Relaxed structures: Y2CuZn4Ga3

In Y2CuZn4Ga3, every Cu atom was replaced by Mn or Ag. Each began in the structure of Y2CuZn4Ga3, and the atoms and the lattice relaxed within its symmetry.

Y2CuZn4Ga3 (P-4m2), relaxed in LDA (GPAW):
{"group": "P-4m2", "cell": {"a": 4.01, "c": 10.324}, "sites": [["Cu", "1a", 0, 0, 0], ["Ga", "1b", 0.5, 0.5, 0], ["Ga", "2g", 0, 0.5, 0.6411], ["Y", "2g", 0, 0.5, 0.2469], ["Zn", "1c", 0.5, 0.5, 0.5], ["Zn", "1d", 0, 0, 0.5], ["Zn", "2g", 0, 0.5, 0.8685]]}

Y2CuZn4Ga3 (P-4m2), relaxed in HISS (our DFT code):
{"group": "P-4m2", "cell": {"a": 4.107, "c": 10.586}, "sites": [["Cu", "1a", 0, 0, 0], ["Ga", "1b", 0.5, 0.5, 0], ["Ga", "2g", 0, 0.5, 0.6414], ["Y", "2g", 0, 0.5, 0.2484], ["Zn", "1c", 0.5, 0.5, 0.5], ["Zn", "1d", 0, 0, 0.5], ["Zn", "2g", 0, 0.5, 0.8679]]}

Y2CuZn4Ga3 (P-4m2), relaxed in HSE06 (our DFT code):
{"group": "P-4m2", "cell": {"a": 4.12, "c": 10.632}, "sites": [["Cu", "1a", 0, 0, 0], ["Ga", "1b", 0.5, 0.5, 0], ["Ga", "2g", 0, 0.5, 0.6418], ["Y", "2g", 0, 0.5, 0.2482], ["Zn", "1c", 0.5, 0.5, 0.5], ["Zn", "1d", 0, 0, 0.5], ["Zn", "2g", 0, 0.5, 0.8681]]}

Y2MnZn4Ga3 (P-4m2), spin-polarized, relaxed in PBEsol (our DFT code):
{"group": "P-4m2", "cell": {"a": 4.038, "c": 10.699}, "sites": [["Ga", "1b", 0.5, 0.5, 0], ["Ga", "2g", 0, 0.5, 0.6386], ["Mn", "1a", 0, 0, 0], ["Y", "2g", 0, 0.5, 0.2523], ["Zn", "1c", 0.5, 0.5, 0.5], ["Zn", "1d", 0, 0, 0.5], ["Zn", "2g", 0, 0.5, 0.8612]]}

Y2MnZn4Ga3 (P-4m2), spin-polarized, relaxed in LDA (GPAW):
{"group": "P-4m2", "cell": {"a": 3.987, "c": 10.554}, "sites": [["Ga", "1b", 0.5, 0.5, 0], ["Ga", "2g", 0, 0.5, 0.6391], ["Mn", "1a", 0, 0, 0], ["Y", "2g", 0, 0.5, 0.2505], ["Zn", "1c", 0.5, 0.5, 0.5], ["Zn", "1d", 0, 0, 0.5], ["Zn", "2g", 0, 0.5, 0.8625]]}

Y2MnZn4Ga3 (P-4m2), spin-polarized, relaxed in HISS (our DFT code):
{"group": "P-4m2", "cell": {"a": 4.109, "c": 10.968}, "sites": [["Ga", "1b", 0.5, 0.5, 0], ["Ga", "2g", 0, 0.5, 0.6369], ["Mn", "1a", 0, 0, 0], ["Y", "2g", 0, 0.5, 0.2602], ["Zn", "1c", 0.5, 0.5, 0.5], ["Zn", "1d", 0, 0, 0.5], ["Zn", "2g", 0, 0.5, 0.8555]]}

Y2AgZn4Ga3 (P-4m2), relaxed in PBEsol (our DFT code):
{"group": "P-4m2", "cell": {"a": 4.087, "c": 10.667}, "sites": [["Ag", "1a", 0, 0, 0], ["Ga", "1b", 0.5, 0.5, 0], ["Ga", "2g", 0, 0.5, 0.6365], ["Y", "2g", 0, 0.5, 0.2568], ["Zn", "1c", 0.5, 0.5, 0.5], ["Zn", "1d", 0, 0, 0.5], ["Zn", "2g", 0, 0.5, 0.8579]]}

Y2AgZn4Ga3 (P-4m2), relaxed in LDA (GPAW):
{"group": "P-4m2", "cell": {"a": 4.04, "c": 10.54}, "sites": [["Ag", "1a", 0, 0, 0], ["Ga", "1b", 0.5, 0.5, 0], ["Ga", "2g", 0, 0.5, 0.6365], ["Y", "2g", 0, 0.5, 0.2563], ["Zn", "1c", 0.5, 0.5, 0.5], ["Zn", "1d", 0, 0, 0.5], ["Zn", "2g", 0, 0.5, 0.8584]]}

Y2AgZn4Ga3 (P-4m2), relaxed in HISS (our DFT code):
{"group": "P-4m2", "cell": {"a": 4.142, "c": 10.785}, "sites": [["Ag", "1a", 0, 0, 0], ["Ga", "1b", 0.5, 0.5, 0], ["Ga", "2g", 0, 0.5, 0.6369], ["Y", "2g", 0, 0.5, 0.2575], ["Zn", "1c", 0.5, 0.5, 0.5], ["Zn", "1d", 0, 0, 0.5], ["Zn", "2g", 0, 0.5, 0.8583]]}

Y2AgZn4Ga3 (P-4m2), relaxed in HSE06 (our DFT code):
{"group": "P-4m2", "cell": {"a": 4.154, "c": 10.831}, "sites": [["Ag", "1a", 0, 0, 0], ["Ga", "1b", 0.5, 0.5, 0], ["Ga", "2g", 0, 0.5, 0.6373], ["Y", "2g", 0, 0.5, 0.2573], ["Zn", "1c", 0.5, 0.5, 0.5], ["Zn", "1d", 0, 0, 0.5], ["Zn", "2g", 0, 0.5, 0.8585]]}
